Crystal record: TaTiAl8 (P2/m)

This crystal was built from TiAl4 (R-3m; itself made from Al by substitution) by replacing 50% of the Ti by Ta in an ordered pattern.

How was it computed?
Our DFT code relaxed the cell in PBE, with our DFT code's soft PAW datasets, plane waves to 420 eV, Gaussian smearing of 0.1 eV. That geometry also served for LAK (VASP). A copy was also relaxed with the machine-learned potential PET-OMAD-S.

Computing times, on virtual CPUs of a shared Intel Xeon (Granite Rapids) server
Method | k-points | One run
PBE (our DFT code) | 14×9×4 | 3.1 min on 1 CPU
LAK (VASP) | 14×9×4 | not given
PET-OMAD-S | n/a | under 1 s on 1 CPU
One run is the wall time to compute the 10-atom cell from scratch, at fixed geometry with those k-points, plus any analysis of its bands, orbitals and charges, which differs between methods.

The density of states is a broadened average over interpolated bands, and can be 20% or more from the value at the Fermi level itself. The k-mesh alone changes the proportions of a cell here by 0.8%, so axial ratios and single lattice constants are uncertain by about that much.

Where are the atoms?
The crystal is monoclinic (P2/m). Its primitive cell in extended XYZ format, in Å:
10
Lattice="2.9636 0 0 0 -5.0893 0.0103 0 1.7188 -11.1657" pbc="T T T"
Al 1.482 -4.238 -2.231
Al 0 -1.711 -2.234
Al 0 -3.38 -4.484
Al 1.482 -0.833 -4.485
Al 0 0.009 -6.671
Al 1.482 -2.537 -6.671
Al 1.482 0.867 -8.924
Al 0 -1.66 -8.921
Ta 0 0 0
Ti 1.482 -2.545 0.005

What is known of its stability?
At 0 K, PBE finds no imaginary vibration at the zone centre.

What does the calculation predict?
Formation energy (eV/atom): PBE gives −0.077, PET-OMAD-S gives −0.088
Volume per atom (Å³): PBE gives 16.84, PET-OMAD-S gives 16.33
Bulk modulus (GPa): PBE gives 98, PET-OMAD-S gives 97
Density of states within 0.4 eV of E_F (states/eV per atom): PBE gives 0.55, LAK gives 0.46
Shear modulus (GPa): PBE gives 43, PET-OMAD-S gives 47

It has no band gap in PBE, and the states at the Fermi level are mainly Al p and Ti d. The force field EAM disagrees on the shear modulus, giving 15 GPa.